AlInB4 (Pmmm)

This crystal was derived from AlB2 (P6/mmm) by making a 1 + 1 superlattice of Al and In (10-10) planes.

PBEsol: plane-wave DFT (our DFT code), gave the structure
PET-OMAD-S: machine-learned potential, relaxed for itself

Computing times, on virtual CPUs of a shared AMD EPYC server
Method | k-points | One run
PBEsol (our DFT code) | 12×11×7 | 24 s on 1 CPU
r2SCAN (VASP) | 12×11×7 | not given
OFR2 (VASP) | 12×11×7 | not given
HSE06 (our DFT code) | 11×10×7 | 26 s on 4 CPUs
RPA@r2SCAN (VASP) | n/a | not given
PET-OMAD-S | n/a | under 1 s on 1 CPU
One run is the wall time to compute the 6-atom cell from scratch, at fixed geometry with those k-points, plus any analysis of its bands, orbitals and charges, which differs between methods. The RPA's time for a cell covers about twenty starts of its program, on the primitive cell and several k-meshes, which count as one run.

A machine-learned potential finds that this structure, once disturbed, distorts and gains at least 43 meV per atom. PBEsol: This metal's shear constants change too much with the k-mesh or smearing to give. The density of states is a broadened average over interpolated bands, and can be 20% or more from the value at the Fermi level itself.

The crystal is orthorhombic (Pmmm). Its primitive cell in fractional coordinates:
a, b, c = 3.094, 3.624, 5.358 Å; α, β, γ = 90°, 90°, 90°
B 0.5 0.5 0.1742
B 0 0.5 0.6608
B 0 0.5 0.3392
B 0.5 0.5 0.8258
In 0 0 0
Al 0.5 0 0.5

Method | Formation energy (eV/atom) | Volume per atom (Å³) | Bulk modulus (GPa) | Density of states within 0.4 eV of E_F (states/eV per atom)
PBEsol | 0.320 | 10.01 | 161 | 0.16
PET-OMAD-S | 0.380 | 10.10 | n/a | n/a

It has no band gap in PBEsol. It has none in HSE06 either.

At 0 K, PET-OMAD-S finds it unstable against strain. In PBEsol it is unstable against its elements. The RPA's numerical error is about 5 meV per atom in a crystal with a clear gap and 15 in one without, or at times three times that, so it doesn't resolve smaller differences. In RPA@r2SCAN (VASP), at the PBEsol geometry and so with some strain energy, this crystal's formation energy from the elements is 0.320 eV/atom.